Relaxed structures: Bi2Se2Te

In a sheet of Bi2Se2Te, every Bi atom was replaced by Sc or Ga. Each began in the structure of Bi2Se2Te, and the atoms and the in-plane lattice relaxed within its symmetry.

A sheet of Bi2Se2Te, relaxed in LDA (VASP):
5
Lattice="4.1688 0 0 -2.0844 3.6103 0 0 0 20.5609" pbc="T T F"
Se 2.084 1.203 6.672
Bi 0 2.407 8.179
Te 0 0 10.28
Bi 2.084 1.203 12.382
Se 0 2.407 13.888

A sheet of Sc2Se2Te, relaxed in LDA (VASP):
5
Lattice="3.8991 0 0 -1.9496 3.3768 0 0 0 19.5212" pbc="T T F"
Se 1.95 1.126 6.563
Sc 0 2.251 7.816
Te 0 0 9.761
Sc 1.95 1.126 11.705
Se 0 2.251 12.958
